Relaxed structures: Zr4CuN2

One point defect at a time was put into Zr4CuN2: Zr vacancy (4-fold site); Zr vacancy (3-fold site). The perfect cell has 28 atoms. Its lattice was held, and the atoms relaxed.

Zr4CuN2 (P21/m), relaxed in r2SCAN:
{"group": "P2_1/m", "cell": {"a": 3.317, "b": 11.664, "c": 5.778, "beta": 106.68}, "sites": [["Cu", "2e", 0.1166, 0.75, 0.2333], ["N", "4f", 0.3673, 0.5616, 0.7344], ["Zr", "2a", 0, 0, 0], ["Zr", "2e", 0.4289, 0.75, 0.858], ["Zr", "4f", 0.2624, 0.1077, 0.5245]]}

Zr4CuN2 (P21/m), relaxed in PBEsol:
{"group": "P2_1/m", "cell": {"a": 3.286, "b": 11.574, "c": 5.732, "beta": 106.66}, "sites": [["Cu", "2e", 0.1156, 0.25, 0.2314], ["N", "4f", 0.3669, 0.0618, 0.7339], ["Zr", "2a", 0, 0, 0], ["Zr", "2e", 0.4283, 0.25, 0.8569], ["Zr", "4f", 0.2623, 0.6072, 0.5245]]}

A neutral Zr vacancy (4-fold site) in Zr4CuN2 (P21/m), 28-atom cell, relaxed in r2SCAN:
{"group": "P-1", "cell": {"a": 5.778, "b": 6.635, "c": 12.127, "alpha": 74.12, "beta": 85.5, "gamma": 73.32}, "sites": [["Cu", "2i", 0.2197, 0.5638, 0.7464], ["Cu", "2i", 0.2257, 0.0828, 0.7377], ["N", "2i", 0.2649, 0.9649, 0.4386], ["N", "2i", 0.2658, 0.4637, 0.4384], ["N", "2i", 0.2941, 0.6292, 0.0658], ["N", "2i", 0.3058, 0.1526, 0.0663], ["Zr", "1c", 0, 0.5, 0], ["Zr", "2i", 0.0007, 0.2507, 0.4988], ["Zr", "2i", 0.1496, 0.0895, 0.2453], ["Zr", "2i", 0.1517, 0.5889, 0.246], ["Zr", "2i", 0.4413, 0.6934, 0.89], ["Zr", "2i", 0.4697, 0.1893, 0.8932], ["Zr", "2i", 0.4747, 0.8268, 0.6079], ["Zr", "2i", 0.4783, 0.3276, 0.607]]}

A neutral Zr vacancy (4-fold site) in Zr4CuN2 (P21/m), 28-atom cell, relaxed in PBEsol:
{"group": "P-1", "cell": {"a": 5.732, "b": 6.571, "c": 12.032, "alpha": 74.15, "beta": 85.51, "gamma": 73.34}, "sites": [["Cu", "2i", 0.2186, 0.564, 0.7461], ["Cu", "2i", 0.2248, 0.0832, 0.738], ["N", "2i", 0.2648, 0.9654, 0.4381], ["N", "2i", 0.2659, 0.4638, 0.438], ["N", "2i", 0.2929, 0.6308, 0.066], ["N", "2i", 0.3008, 0.1532, 0.0666], ["Zr", "1c", 0, 0.5, 0], ["Zr", "2i", 0.0004, 0.2509, 0.4986], ["Zr", "2i", 0.1499, 0.0895, 0.2452], ["Zr", "2i", 0.1534, 0.589, 0.2458], ["Zr", "2i", 0.4403, 0.6937, 0.8908], ["Zr", "2i", 0.4682, 0.1885, 0.894], ["Zr", "2i", 0.4747, 0.8272, 0.6074], ["Zr", "2i", 0.4788, 0.3276, 0.6063]]}

A neutral Zr vacancy (3-fold site) in Zr4CuN2 (P21/m), 28-atom cell, relaxed in r2SCAN:
27
Lattice="-1.6586 5.535 0 6.6345 0 0 -3.3173 0 -11.664" pbc="T T T"
N 0 4.033 -10.97
N -3.316 4.059 -10.968
Zr -1.668 2.623 -10.394
Zr 1.666 2.641 -10.406
Zr -3.303 4.795 -8.774
Cu 0.052 1.335 -8.678
Cu 3.267 1.294 -8.71
Zr -0.01 4.71 -8.734
Zr -1.712 2.619 -6.998
Zr 1.732 2.655 -6.957
N 3.318 4.136 -6.635
N 0.007 4.035 -6.49
Zr 3.323 0.043 -5.808
Zr -1.671 5.469 -5.838
N -1.578 1.38 -5.127
N 1.57 1.391 -5.127
Zr 0.012 2.857 -4.535
Zr 1.673 0.738 -2.968
Zr 4.934 0.873 -2.974
Cu -1.782 4.269 -2.955
Cu 1.787 4.256 -2.999
Zr 0.013 2.922 -1.287
Zr 3.305 2.913 -1.26
N 1.642 1.48 -0.718
N 4.985 1.502 -0.707
Zr -0.007 0.015 -0.017
Zr 3.321 0.008 -0.016

A neutral Zr vacancy (3-fold site) in Zr4CuN2 (P21/m), 28-atom cell, relaxed in PBEsol:
27
Lattice="-1.6428 5.4915 0 6.5713 0 0 -3.2856 0 -11.5743" pbc="T T T"
N -3.284 4.031 -10.88
N 0 4.006 -10.878
Zr -1.652 2.602 -10.323
Zr 1.653 2.622 -10.334
Zr -0.007 4.668 -8.664
Zr -3.271 4.754 -8.709
Cu 0.052 1.319 -8.611
Cu 3.238 1.277 -8.646
Zr -1.691 2.596 -6.935
Zr 1.715 2.628 -6.89
N 3.288 4.1 -6.579
N 0.006 4.005 -6.446
Zr 3.295 0.035 -5.766
Zr -1.658 5.421 -5.791
N -1.577 1.391 -5.081
N 1.566 1.387 -5.07
Zr 0.01 2.835 -4.507
Zr 4.881 0.878 -2.955
Cu 1.792 4.214 -2.986
Zr 1.655 0.727 -2.945
Cu -1.787 4.235 -2.947
Zr 0.012 2.904 -1.273
Zr 3.274 2.885 -1.239
N 1.628 1.469 -0.725
N 4.937 1.492 -0.712
Zr -0.008 0.017 -0.017
Zr 3.291 0.007 -0.009
